Relaxed structures: LiSr4Mg

One point defect at a time was put into LiSr4Mg: Li vacancy; Mg vacancy; Sr-on-Mg antisite. The perfect cell has 24 atoms. Its lattice was held, and the atoms relaxed.

A neutral Li vacancy in LiSr4Mg (I422), 24-atom cell, relaxed in PBEsol (VASP):
{"group": "I422", "cell": {"a": 12.141, "c": 13.87}, "sites": [["Li", "2a", 0, 0, 0], ["Li", "4d", 0, 0.5, 0.25], ["Mg", "4c", 0, 0.5, 0], ["Mg", "4e", 0, 0, 0.2352], ["Sr", "16k", 0.0812, 0.2457, 0.373], ["Sr", "16k", 0.0878, 0.2521, 0.8769]]}

A neutral Mg vacancy in LiSr4Mg (I422), 24-atom cell, relaxed in PBEsol (VASP):
{"group": "I422", "cell": {"a": 12.141, "c": 13.87}, "sites": [["Li", "4c", 0, 0.5, 0], ["Li", "4e", 0, 0, 0.2693], ["Mg", "2b", 0, 0, 0.5], ["Mg", "4d", 0, 0.5, 0.25], ["Sr", "16k", 0.0814, 0.2468, 0.1282], ["Sr", "16k", 0.0882, 0.2523, 0.6229]]}

A neutral Sr-on-Mg antisite in LiSr4Mg (I422), 24-atom cell, relaxed in PBEsol (VASP):
{"group": "I422", "cell": {"a": 12.141, "c": 13.87}, "sites": [["Li", "4c", 0, 0.5, 0], ["Li", "4e", 0, 0, 0.2597], ["Mg", "2b", 0, 0, 0.5], ["Mg", "4d", 0, 0.5, 0.25], ["Sr", "2a", 0, 0, 0], ["Sr", "16k", 0.0861, 0.2606, 0.1296], ["Sr", "16k", 0.0872, 0.2508, 0.6237]]}
